Relaxed structures: BaSrF2Cl2

Films of BaSrF2Cl2 with (110) faces were cut to different thicknesses. Each has the bulk's composition, and bare surfaces. Indices refer to the conventional cell of the ordered crystal (Imma). On the tetragonal axes of the simpler crystal in which Sr and Ba aren't told apart, (110) is of the type {100}. The in-plane lattice was held at the bulk's, and all atoms relaxed.

The (110) surface of BaSrF2Cl2 (Imma), 4.3 Å film, relaxed in PBE (VASP):
12
Lattice="8.3787 0.0011 0 -3.9358 7.3968 0 0 0 15.2788" pbc="T T F"
Cl -0.103 5.141 6.014
Cl 5.805 1.574 6.171
F 1.695 1.67 6.683
F 3.801 5.165 6.833
Ba -2.476 6.56 7.262
Sr 3.623 2.871 7.598
Sr -0.262 2.725 7.681
Ba 1.901 6.432 8.016
F 7.939 0.432 8.446
F 1.666 3.926 8.596
Cl 5.934 4.023 9.108
Cl 3.464 0.455 9.265

The (110) surface of BaSrF2Cl2 (Imma), 6.5 Å film, relaxed in PBE (VASP):
18
Lattice="8.3787 0.0011 0 -3.9358 7.3968 0 0 0 17.4404" pbc="T T F"
F 1.925 1.567 5.762
F 3.503 5.377 6.478
Ba -2.699 6.736 6.518
Cl 6.077 1.563 6.664
Cl -0.117 5.001 6.665
Sr 3.431 2.992 6.807
F 0.037 0.329 8.683
Cl 3.202 0.637 8.72
Sr -0.522 2.873 8.72
Cl 5.326 4.394 8.72
Ba 1.996 6.394 8.72
F 1.987 3.575 8.758
Sr -2.705 6.725 10.633
Cl 6.168 1.517 10.775
Cl -0.201 5.06 10.776
Ba 3.424 2.981 10.922
F 3.602 5.541 10.962
F 1.781 1.326 11.679

The (110) surface of BaSrF2Cl2 (Imma), 8.6 Å film, relaxed in PBE (VASP):
24
Lattice="8.3787 0.0011 0 -3.9358 7.3968 0 0 0 19.6019" pbc="T T F"
Cl 6.215 1.469 6.539
Cl 0.061 4.914 6.518
F 3.752 5.217 6.48
F 1.596 1.721 6.574
Ba -2.48 6.568 6.761
Sr 3.68 2.87 7.01
Ba 2.131 6.314 8.444
Sr 0 2.578 8.491
F 0.091 0.08 8.729
F 2.248 3.656 8.766
Cl 3.349 0.538 8.897
Cl 5.578 4.271 8.914
Cl 6.188 1.392 10.705
Cl 0.024 5.055 10.688
F 3.353 5.67 10.836
F 1.068 1.848 10.873
Sr -2.778 6.747 11.11
Ba 3.47 3.012 11.158
Sr 1.921 6.456 12.592
Ba -0.297 2.758 12.841
F 7.941 0.209 13.028
Cl 3.322 0.46 13.063
F 1.849 4.11 13.122
Cl 5.54 4.412 13.084
